Relaxed structures: Ge2As2Te5

In Ge2As2Te5, one Te atom in 20 (next to 3 As) was replaced by Sc, Zr or Re. All runs used one cell of 36 atoms, in which the atoms and the lattice relaxed.

Ge2As2Te5 (P-3m1), relaxed in rev-vdW-DF2 (CP2K):
{"group": "P-3m1", "cell": {"a": 4.189, "c": 16.931}, "sites": [["As", "2c", 0, 0, 0.3209], ["Ge", "2d", "1/3", "2/3", 0.8935], ["Te", "1a", 0, 0, 0], ["Te", "2d", "1/3", "2/3", 0.2097], ["Te", "2d", "1/3", "2/3", 0.5868]]}

Sc substituting for Te (next to 3 As) in Ge2As2Te5 (P-3m1), 1 in 20, relaxed in r2SCAN+rVV10 (our DFT code):
{"group": "P3m1", "cell": {"a": 8.178, "c": 16.843}, "sites": [["As", "1b", "1/3", "2/3", 0.3295], ["As", "1b", "1/3", "2/3", 0.7026], ["As", "3d", 0.3065, 0.1532, 0.3474], ["As", "3d", 0.3232, 0.1616, 0.6672], ["Ge", "1a", 0, 0, 0.1187], ["Ge", "1c", "2/3", "1/3", 0.9057], ["Ge", "3d", 0.1675, 0.3349, 0.8939], ["Ge", "3d", 0.5019, 0.0038, 0.115], ["Sc", "1a", 0, 0, 0.4626], ["Te", "1a", 0, 0, 0.7726], ["Te", "1b", "1/3", "2/3", 0.9846], ["Te", "1c", "2/3", "1/3", 0.2007], ["Te", "1c", "2/3", "1/3", 0.5732], ["Te", "3d", 0.1632, 0.3264, 0.5708], ["Te", "3d", 0.1673, 0.3345, 0.2054], ["Te", "3d", 0.3297, 0.1649, 0.9884], ["Te", "3d", 0.5017, 0.0035, 0.7775], ["Te", "3d", 0.5033, 0.0067, 0.4177]]}

Sc substituting for Te (next to 3 As) in Ge2As2Te5 (P-3m1), 1 in 20, relaxed in rVV10 (our DFT code):
{"group": "P3m1", "cell": {"a": 8.381, "c": 17.177}, "sites": [["As", "1b", "1/3", "2/3", 0.3343], ["As", "1b", "1/3", "2/3", 0.699], ["As", "3d", 0.3042, 0.1521, 0.3489], ["As", "3d", 0.3233, 0.1617, 0.6642], ["Ge", "1a", 0, 0, 0.1212], ["Ge", "1c", "2/3", "1/3", 0.9055], ["Ge", "3d", 0.1672, 0.3345, 0.8946], ["Ge", "3d", 0.5022, 0.0044, 0.1189], ["Sc", "1a", 0, 0, 0.4634], ["Te", "1a", 0, 0, 0.768], ["Te", "1b", "1/3", "2/3", 0.9841], ["Te", "1c", "2/3", "1/3", 0.2045], ["Te", "1c", "2/3", "1/3", 0.57], ["Te", "3d", 0.1628, 0.3257, 0.5681], ["Te", "3d", 0.1665, 0.3331, 0.2081], ["Te", "3d", 0.3305, 0.1652, 0.988], ["Te", "3d", 0.5016, 0.0031, 0.7733], ["Te", "3d", 0.5029, 0.0059, 0.4191]]}

Sc substituting for Te (next to 3 As) in Ge2As2Te5 (P-3m1), 1 in 20, relaxed in rev-vdW-DF2 (CP2K):
{"group": "P3m1", "cell": {"a": 8.324, "c": 17.02}, "sites": [["As", "1b", "1/3", "2/3", 0.3317], ["As", "1b", "1/3", "2/3", 0.6974], ["As", "3d", 0.2997, 0.1498, 0.3469], ["As", "3d", 0.3239, 0.1619, 0.6652], ["Ge", "1a", 0, 0, 0.1194], ["Ge", "1c", "2/3", "1/3", 0.9055], ["Ge", "3d", 0.1676, 0.3352, 0.8939], ["Ge", "3d", 0.5032, 0.0063, 0.1179], ["Sc", "1a", 0, 0, 0.463], ["Te", "1a", 0, 0, 0.7705], ["Te", "1b", "1/3", "2/3", 0.9859], ["Te", "1c", "2/3", "1/3", 0.2068], ["Te", "1c", "2/3", "1/3", 0.5714], ["Te", "3d", 0.1636, 0.3273, 0.5683], ["Te", "3d", 0.1666, 0.3332, 0.2087], ["Te", "3d", 0.3298, 0.1649, 0.9894], ["Te", "3d", 0.5021, 0.0043, 0.7744], ["Te", "3d", 0.503, 0.006, 0.4181]]}

Zr substituting for Te (next to 3 As) in Ge2As2Te5 (P-3m1), 1 in 20, relaxed in r2SCAN+rVV10 (our DFT code):
{"group": "P3m1", "cell": {"a": 8.195, "c": 16.872}, "sites": [["As", "1b", "1/3", "2/3", 0.3291], ["As", "1b", "1/3", "2/3", 0.7017], ["As", "3d", 0.2986, 0.1493, 0.3492], ["As", "3d", 0.3267, 0.1633, 0.669], ["Ge", "1a", 0, 0, 0.1192], ["Ge", "1c", "2/3", "1/3", 0.9041], ["Ge", "3d", 0.1663, 0.3325, 0.8951], ["Ge", "3d", 0.5019, 0.0038, 0.1158], ["Te", "1a", 0, 0, 0.772], ["Te", "1b", "1/3", "2/3", 0.9828], ["Te", "1c", "2/3", "1/3", 0.201], ["Te", "1c", "2/3", "1/3", 0.5746], ["Te", "3d", 0.1623, 0.3246, 0.5696], ["Te", "3d", 0.1672, 0.3343, 0.2049], ["Te", "3d", 0.3314, 0.1657, 0.9873], ["Te", "3d", 0.5016, 0.0032, 0.4166], ["Te", "3d", 0.5024, 0.0047, 0.7758], ["Zr", "1a", 0, 0, 0.4654]]}

Zr substituting for Te (next to 3 As) in Ge2As2Te5 (P-3m1), 1 in 20, relaxed in rVV10 (our DFT code):
{"group": "P3m1", "cell": {"a": 8.394, "c": 17.228}, "sites": [["As", "1b", "1/3", "2/3", 0.3339], ["As", "1b", "1/3", "2/3", 0.6973], ["As", "3d", 0.2974, 0.1487, 0.3499], ["As", "3d", 0.3273, 0.1636, 0.6658], ["Ge", "1a", 0, 0, 0.122], ["Ge", "1c", "2/3", "1/3", 0.904], ["Ge", "3d", 0.1661, 0.3322, 0.8962], ["Ge", "3d", 0.5023, 0.0045, 0.1199], ["Te", "1a", 0, 0, 0.7678], ["Te", "1b", "1/3", "2/3", 0.9834], ["Te", "1c", "2/3", "1/3", 0.2052], ["Te", "1c", "2/3", "1/3", 0.5713], ["Te", "3d", 0.1625, 0.3249, 0.5664], ["Te", "3d", 0.1666, 0.3332, 0.208], ["Te", "3d", 0.3316, 0.1658, 0.9873], ["Te", "3d", 0.5018, 0.0037, 0.4182], ["Te", "3d", 0.5025, 0.0051, 0.7711], ["Zr", "1a", 0, 0, 0.4664]]}

Zr substituting for Te (next to 3 As) in Ge2As2Te5 (P-3m1), 1 in 20, relaxed in rev-vdW-DF2 (CP2K):
{"group": "P3m1", "cell": {"a": 8.34, "c": 17.053}, "sites": [["As", "1b", "1/3", "2/3", 0.3312], ["As", "1b", "1/3", "2/3", 0.6971], ["As", "3d", 0.2911, 0.1456, 0.3478], ["As", "3d", 0.327, 0.1635, 0.6663], ["Ge", "1a", 0, 0, 0.1198], ["Ge", "1c", "2/3", "1/3", 0.9043], ["Ge", "3d", 0.1666, 0.3333, 0.8954], ["Ge", "3d", 0.5033, 0.0066, 0.1192], ["Te", "1a", 0, 0, 0.7696], ["Te", "1b", "1/3", "2/3", 0.9853], ["Te", "1c", "2/3", "1/3", 0.2079], ["Te", "1c", "2/3", "1/3", 0.5718], ["Te", "3d", 0.1636, 0.3271, 0.5666], ["Te", "3d", 0.1665, 0.3329, 0.2084], ["Te", "3d", 0.331, 0.1655, 0.9888], ["Te", "3d", 0.502, 0.004, 0.4168], ["Te", "3d", 0.5031, 0.0062, 0.7728], ["Zr", "1a", 0, 0, 0.4664]]}

Re substituting for Te (next to 3 As) in Ge2As2Te5 (P-3m1), 1 in 20, relaxed in r2SCAN+rVV10 (our DFT code):
{"group": "P3m1", "cell": {"a": 8.203, "c": 16.529}, "sites": [["As", "1b", "1/3", "2/3", 0.3404], ["As", "1b", "1/3", "2/3", 0.6978], ["As", "3d", 0.2657, 0.1329, 0.3626], ["As", "3d", 0.3248, 0.1624, 0.662], ["Ge", "1a", 0, 0, 0.1178], ["Ge", "1c", "2/3", "1/3", 0.9026], ["Ge", "3d", 0.1669, 0.3338, 0.8909], ["Ge", "3d", 0.5012, 0.0024, 0.1186], ["Re", "1a", 0, 0, 0.4517], ["Te", "1a", 0, 0, 0.7739], ["Te", "1b", "1/3", "2/3", 0.9842], ["Te", "1c", "2/3", "1/3", 0.2071], ["Te", "1c", "2/3", "1/3", 0.5685], ["Te", "3d", 0.0016, 0.5008, 0.775], ["Te", "3d", 0.1538, 0.3076, 0.5605], ["Te", "3d", 0.1657, 0.3314, 0.2073], ["Te", "3d", 0.3306, 0.1653, 0.9863], ["Te", "3d", 0.5004, 0.0008, 0.4221]]}

Re substituting for Te (next to 3 As) in Ge2As2Te5 (P-3m1), 1 in 20, relaxed in rVV10 (our DFT code):
{"group": "P3m1", "cell": {"a": 8.416, "c": 16.904}, "sites": [["As", "1b", "1/3", "2/3", 0.3422], ["As", "1b", "1/3", "2/3", 0.694], ["As", "3d", 0.265, 0.1325, 0.3637], ["As", "3d", 0.3264, 0.1632, 0.661], ["Ge", "1a", 0, 0, 0.1205], ["Ge", "1c", "2/3", "1/3", 0.9022], ["Ge", "3d", 0.1666, 0.3332, 0.8916], ["Ge", "3d", 0.5018, 0.0035, 0.1215], ["Re", "1a", 0, 0, 0.4514], ["Te", "1a", 0, 0, 0.7705], ["Te", "1b", "1/3", "2/3", 0.9836], ["Te", "1c", "2/3", "1/3", 0.2097], ["Te", "1c", "2/3", "1/3", 0.568], ["Te", "3d", 0.0005, 0.5003, 0.4229], ["Te", "3d", 0.0026, 0.5013, 0.7709], ["Te", "3d", 0.1534, 0.3069, 0.5597], ["Te", "3d", 0.1657, 0.3313, 0.2089], ["Te", "3d", 0.3313, 0.1656, 0.9857]]}

Re substituting for Te (next to 3 As) in Ge2As2Te5 (P-3m1), 1 in 20, relaxed in rev-vdW-DF2 (CP2K):
{"group": "P3m1", "cell": {"a": 8.364, "c": 16.732}, "sites": [["As", "1b", "1/3", "2/3", 0.3395], ["As", "1b", "1/3", "2/3", 0.6922], ["As", "3d", 0.2631, 0.1315, 0.3624], ["As", "3d", 0.3263, 0.1631, 0.6619], ["Ge", "1a", 0, 0, 0.1191], ["Ge", "1c", "2/3", "1/3", 0.9018], ["Ge", "3d", 0.1671, 0.3343, 0.891], ["Ge", "3d", 0.5024, 0.0048, 0.1205], ["Re", "1a", 0, 0, 0.4516], ["Te", "1a", 0, 0, 0.772], ["Te", "1b", "1/3", "2/3", 0.9854], ["Te", "1c", "2/3", "1/3", 0.2116], ["Te", "1c", "2/3", "1/3", 0.5684], ["Te", "3d", 0.0017, 0.5008, 0.7717], ["Te", "3d", 0.1541, 0.3082, 0.5597], ["Te", "3d", 0.1656, 0.3313, 0.2097], ["Te", "3d", 0.3308, 0.1654, 0.987], ["Te", "3d", 0.5002, 0.0003, 0.4221]]}
